Crystal record: Li2Fe12P7 (P-6)

The starting structure is Materials Project mp-760680.

Method
VASP relaxed the atoms and the lattice in PBE, with PBE PAW potentials (Li_sv, P, Fe_pv), a 520 eV cutoff, Gaussian smearing of 0.1 eV and 4×4×8 k-points along the computed cell's own vectors. The spins are collinear and spin–orbit coupling is left out, so no moment has an orbital part. An atom's moment is the part within a sphere round it, so the atoms' moments needn't add up to the cell's. In a test, such moments on V to Ni lay typically 0.2 to 0.4 μB from measured ordered moments. In a test, a search of spin orders like the one below ended with antiparallel spins for three in four known antiferromagnets, and with parallel ones for seven in eight ferromagnets.

Computing times, on virtual CPUs of a shared server
Method | k-points | Work | Runs | Total CPU time
PBE (VASP) | 4×4×8 | 1 cell of 21 atoms, relaxed | 5 | 10 h
A total includes any relaxation, mostly from another method's geometry, and further runs for band edges, spin states, other properties or references, whose cells and meshes can differ.

The PBE formation energy is against the pure elements, each relaxed by the same method, and has no fitted corrections. In a test on known compounds, such values lay typically 0.05 eV per atom from measured enthalpies, and over 0.18 in one case of ten. It doesn't show whether the crystal is stable against other compounds.

Structure
The crystal is hexagonal, P-6 (No. 174), with a = 8.870 Å, c = 3.547 Å. These and the sites are of the conventional cell, and the computed one has 21 atoms.

Element | Site | Position | Spin moment in PBE (μB)
Li | 1a | 0, 0, 0 | 0.00
Li | 1d | 1/3, 2/3, 1/2 | 0.00
P | 3k | 0.2591, 0.0493, 1/2 | −0.05
P | 1e | 2/3, 1/3, 0 | −0.03
P | 3j | 0.0810, 0.6188, 0 | −0.05
Fe | 3j | 0.3904, 0.2178, 0 | 0.24
Fe | 3k | 0.2334, 0.2911, 1/2 | 1.17
Fe | 3k | 0.5393, 0.1115, 1/2 | 1.28
Fe | 3j | 0.0986, 0.3818, 0 | 0.76

Results
Property | Method and value
Net spin moment of the 21-atom cell | PBE gives 9.84 μB
Formation energy | PBE gives −0.535 eV/atom
Volume | PBE gives 11.51 Å³ per atom

In PBE the state given has parallel spins, and no gap or one of under 0.1 eV. Its spins started with sizes of 3 μB on Fe. The crystal was first relaxed from a start with parallel spins, and two other patterns of signs were then tried at that geometry. The first state is the one given. The nearest other had antiparallel spins that don't cancel, with a net moment of 5.05 μB for this cell, and lay 5 meV per atom of Fe above it. So small a difference leaves the true order open. The relaxation kept the symmetry of the atoms and their starting spins. Any distortions of under 0.02 Å were then averaged out.